Relaxed structures: Cu2ZrSSeTe

One point defect at a time was put into Cu2ZrSSeTe: Cu-on-S antisite; Se-on-Cu antisite (next to 1 Cu, 2 S, 2 Se and 2 Zr). The perfect cell has 24 atoms. Its lattice was held, and the atoms relaxed.

Cu2ZrSSeTe (P-1), relaxed in r2SCAN:
{"group": "P-1", "cell": {"a": 3.955, "b": 7.249, "c": 9.928, "alpha": 99.61, "beta": 101.49, "gamma": 90.0}, "sites": [["Cu", "2i", 0.0434, 0.1632, 0.0869], ["Cu", "2i", 0.2891, 0.5768, 0.578], ["S", "2i", 0.0788, 0.8691, 0.1577], ["Se", "2i", 0.4163, 0.6553, 0.8326], ["Te", "2i", 0.2509, 0.2195, 0.5021], ["Zr", "2i", 0.3622, 0.9546, 0.7245]]}

Cu2ZrSSeTe (P-1), relaxed in PBEsol:
{"group": "P-1", "cell": {"a": 3.906, "b": 7.124, "c": 9.818, "alpha": 80.41, "beta": 78.53, "gamma": 90.0}, "sites": [["Cu", "2i", 0.0439, 0.1618, 0.9122], ["Cu", "2i", 0.2889, 0.5778, 0.4223], ["S", "2i", 0.0779, 0.8619, 0.8441], ["Se", "2i", 0.4164, 0.6507, 0.1671], ["Te", "2i", 0.2507, 0.2158, 0.4985], ["Zr", "2i", 0.363, 0.9568, 0.2738]]}

Cu2ZrSSeTe (P-1), relaxed in r2SCAN+rVV10:
{"group": "P-1", "cell": {"a": 3.938, "b": 7.125, "c": 9.861, "alpha": 81.06, "beta": 78.48, "gamma": 90.0}, "sites": [["Cu", "2i", 0.0429, 0.1653, 0.914], ["Cu", "2i", 0.2898, 0.5765, 0.4205], ["S", "2i", 0.0789, 0.8636, 0.842], ["Se", "2i", 0.4174, 0.6492, 0.1653], ["Te", "2i", 0.2502, 0.2179, 0.4994], ["Zr", "2i", 0.3628, 0.956, 0.2742]]}

A neutral Cu-on-S antisite in Cu2ZrSSeTe (P-1), 24-atom cell, spin-polarized, relaxed in r2SCAN:
24
Lattice="0 7.9106 0 1.1636 3.9553 -7.1546 -9.7289 -1.9776 0.0977" pbc="T T T"
Zr -5.892 3.926 -6.748
Zr -5.895 7.937 -6.747
S -0.526 3.953 -6.184
S -0.517 7.914 -6.192
Cu -7.89 5.935 -6.008
Cu -7.9 1.977 -5.886
Te -3.944 5.932 -5.522
Te -3.952 9.889 -5.502
Se -7.349 3.98 -4.619
Se -7.346 7.887 -4.615
Cu -4.979 3.964 -4.048
Cu -4.973 7.901 -4.05
Cu -3.592 1.985 -2.965
Cu -3.614 5.925 -2.963
Se -1.204 1.993 -2.415
Se -1.219 5.919 -2.414
Te -4.649 0.015 -1.517
Te -4.66 3.94 -1.511
Cu -8.01 1.976 -1.142
Cu -0.683 3.959 -1.107
Cu -0.66 7.91 -1.126
S -8.043 5.933 -0.87
Zr -2.641 1.975 -0.269
Zr -2.646 5.936 -0.266

A neutral Cu-on-S antisite in Cu2ZrSSeTe (P-1), 24-atom cell, spin-polarized, relaxed in PBEsol (doubtful):
24
Lattice="0 7.8123 0 1.1461 3.9062 -7.0314 -9.621 -1.9531 0.0897" pbc="T T T"
Zr -5.839 3.834 -6.634
Zr -5.849 7.874 -6.636
S -0.529 3.907 -6.037
S -0.477 7.821 -6.05
Cu -7.775 5.853 -5.889
Cu -7.833 1.948 -5.798
Te -3.921 5.858 -5.46
Te -3.899 9.761 -5.433
Se -7.282 3.915 -4.506
Se -7.284 7.795 -4.505
Cu -4.918 3.909 -3.985
Cu -4.921 7.806 -3.99
Cu -3.554 1.959 -2.909
Cu -3.586 5.856 -2.91
Se -1.182 1.975 -2.411
Se -1.203 5.848 -2.415
Te -4.614 0.023 -1.475
Te -4.616 3.889 -1.463
Cu -7.867 1.945 -1.164
Cu -0.665 3.916 -1.095
Cu -0.686 7.814 -1.111
S -7.993 5.858 -0.913
Zr -2.6 1.967 -0.256
Zr -2.604 5.857 -0.255

A neutral Cu-on-S antisite in Cu2ZrSSeTe (P-1), 24-atom cell, spin-polarized, relaxed in r2SCAN+rVV10:
24
Lattice="0 7.8769 0 1.1077 3.9385 -7.0388 -9.6622 -1.9692 0.0309" pbc="T T T"
Zr -5.923 3.921 -6.699
Zr -5.927 7.892 -6.697
S -0.575 3.937 -6.056
S -0.561 7.879 -6.062
Cu -7.881 5.909 -5.953
Cu -7.899 1.969 -5.828
Te -3.971 5.907 -5.477
Te -3.983 9.847 -5.465
Se -7.36 3.959 -4.545
Se -7.358 7.857 -4.541
Cu -4.985 3.945 -4.021
Cu -4.98 7.869 -4.023
Cu -3.568 1.978 -2.953
Cu -3.597 5.899 -2.943
Se -1.18 1.989 -2.426
Se -1.199 5.89 -2.424
Te -4.614 0.016 -1.515
Te -4.626 3.922 -1.508
Cu -7.932 1.967 -1.251
Cu -0.66 3.942 -1.098
Cu -0.654 7.876 -1.126
S -7.988 5.907 -0.945
Zr -2.614 1.969 -0.274
Zr -2.618 5.909 -0.266

A neutral Se-on-Cu antisite (next to 1 Cu, 2 S, 2 Se and 2 Zr) in Cu2ZrSSeTe (P-1), 24-atom cell, spin-polarized, relaxed in r2SCAN:
24
Lattice="0 7.9106 0 1.1636 3.9553 -7.1546 -9.7289 -1.9776 0.0977" pbc="T T T"
Zr -6.112 3.808 -6.707
Zr -6.107 8.075 -6.716
S -0.541 3.939 -6.303
S -0.654 7.914 -6.251
Cu -8.13 5.948 -6.169
Te -3.943 5.92 -5.645
Te -3.934 9.894 -5.558
Se -7.336 1.994 -5.054
Se -7.218 7.223 -4.354
Se -7.224 4.674 -4.348
Cu -4.895 3.977 -4.098
Cu -4.87 7.878 -4.119
Cu -3.587 5.927 -3.063
Cu -3.697 1.976 -2.979
Se -1.294 1.94 -2.513
Se -1.231 5.956 -2.519
Te -4.71 -0.026 -1.544
Te -4.704 3.973 -1.531
Cu -0.697 3.937 -1.316
S -7.979 5.942 -1.153
Cu -0.564 7.914 -1.164
S -8.061 1.982 -0.872
Zr -2.639 5.964 -0.378
Zr -2.656 1.932 -0.329

A neutral Se-on-Cu antisite (next to 1 Cu, 2 S, 2 Se and 2 Zr) in Cu2ZrSSeTe (P-1), 24-atom cell, spin-polarized, relaxed in PBEsol:
24
Lattice="0 7.8123 0 1.1461 3.9062 -7.0314 -9.621 -1.9531 0.0897" pbc="T T T"
Zr -6.058 3.763 -6.619
Zr -6.054 7.966 -6.627
S -0.501 3.893 -6.15
Cu -8.005 5.868 -6.053
S -0.633 7.817 -6.098
Te -3.919 5.85 -5.585
Te -3.903 9.773 -5.491
Se -7.325 1.96 -4.99
Se -7.144 4.577 -4.245
Se -7.14 7.158 -4.249
Cu -4.823 7.789 -4.056
Cu -4.837 3.926 -4.038
Cu -3.556 5.858 -3.006
Cu -3.664 1.951 -2.92
Se -1.275 1.915 -2.504
Se -1.209 5.886 -2.508
Te -4.663 -0.028 -1.489
Te -4.653 3.929 -1.479
Cu -0.709 3.89 -1.276
S -7.889 5.867 -1.194
Cu -0.557 7.818 -1.143
S -7.982 1.956 -0.915
Zr -2.594 5.895 -0.356
Zr -2.609 1.908 -0.31

A neutral Se-on-Cu antisite (next to 1 Cu, 2 S, 2 Se and 2 Zr) in Cu2ZrSSeTe (P-1), 24-atom cell, spin-polarized, relaxed in r2SCAN+rVV10:
24
Lattice="0 7.8769 0 1.1077 3.9385 -7.0388 -9.6622 -1.9692 0.0309" pbc="T T T"
Zr -6.121 3.794 -6.656
Zr -6.117 8.037 -6.665
S -0.567 3.923 -6.179
Cu -8.118 5.921 -6.135
S -0.7 7.88 -6.113
Te -3.967 5.896 -5.593
Te -3.956 9.852 -5.509
Se -7.35 1.983 -4.985
Se -7.237 4.644 -4.304
Se -7.231 7.199 -4.308
Cu -4.908 3.96 -4.064
Cu -4.887 7.846 -4.083
Cu -3.685 1.967 -2.955
Cu -3.58 5.903 -3.038
Se -1.279 1.93 -2.53
Se -1.217 5.934 -2.535
Te -4.68 -0.027 -1.533
Te -4.674 3.958 -1.523
Cu -0.676 3.921 -1.336
S -7.921 5.917 -1.214
Cu -0.559 7.88 -1.171
S -7.995 1.974 -0.958
Zr -2.607 5.936 -0.376
Zr -2.623 1.928 -0.331
